Relaxed structures: Zr4TaC5

A uniaxial stress strained Zr4TaC5 along [100]. Positive strain is tensile. Indices refer to the conventional cell of the ordered crystal (I4/mmm). On the cubic axes of the simpler crystal in which Zr and Ta aren't told apart, [100] is of the type <110>. The atoms and the rest of the lattice relaxed, so that the only stress is the imposed one.

Zr4TaC5 (I4/mmm), -1.6% uniaxial strain along [100], relaxed in PBEsol (VASP):
{"group": "Immm", "cell": {"a": 3.217, "b": 3.286, "c": 23.14}, "sites": [["C", "2c", 0, 0, 0.5], ["C", "4i", 0, 0, 0.0959], ["C", "4i", 0, 0, 0.3007], ["Ta", "2a", 0, 0, 0], ["Zr", "4i", 0, 0, 0.1995], ["Zr", "4i", 0, 0, 0.4013]]}

Zr4TaC5 (I4/mmm), -0.8% uniaxial strain along [100], relaxed in PBEsol (VASP):
{"group": "Immm", "cell": {"a": 3.244, "b": 3.278, "c": 23.115}, "sites": [["C", "2c", 0, 0, 0.5], ["C", "4i", 0, 0, 0.096], ["C", "4i", 0, 0, 0.3007], ["Ta", "2a", 0, 0, 0], ["Zr", "4i", 0, 0, 0.1995], ["Zr", "4i", 0, 0, 0.4013]]}

Zr4TaC5 (I4/mmm), +0.8% uniaxial strain along [100], relaxed in PBEsol (VASP):
{"group": "Immm", "cell": {"a": 3.262, "b": 3.296, "c": 23.064}, "sites": [["C", "2c", 0, 0, 0.5], ["C", "4i", 0, 0, 0.096], ["C", "4i", 0, 0, 0.3007], ["Ta", "2a", 0, 0, 0], ["Zr", "4i", 0, 0, 0.1994], ["Zr", "4i", 0, 0, 0.4013]]}

Zr4TaC5 (I4/mmm), +1.6% uniaxial strain along [100], relaxed in PBEsol (VASP):
{"group": "Immm", "cell": {"a": 3.255, "b": 3.322, "c": 23.037}, "sites": [["C", "2c", 0, 0, 0.5], ["C", "4i", 0, 0, 0.096], ["C", "4i", 0, 0, 0.3007], ["Ta", "2a", 0, 0, 0], ["Zr", "4i", 0, 0, 0.1994], ["Zr", "4i", 0, 0, 0.4013]]}

Zr4TaC5 (I4/mmm), +1.6% uniaxial strain along [100], other dimensions held, relaxed in PBEsol (VASP):
{"group": "Immm", "cell": {"a": 3.27, "b": 3.322, "c": 23.09}, "sites": [["C", "2c", 0, 0, 0.5], ["C", "4i", 0, 0, 0.096], ["C", "4i", 0, 0, 0.3007], ["Ta", "2a", 0, 0, 0], ["Zr", "4i", 0, 0, 0.1994], ["Zr", "4i", 0, 0, 0.4014]]}
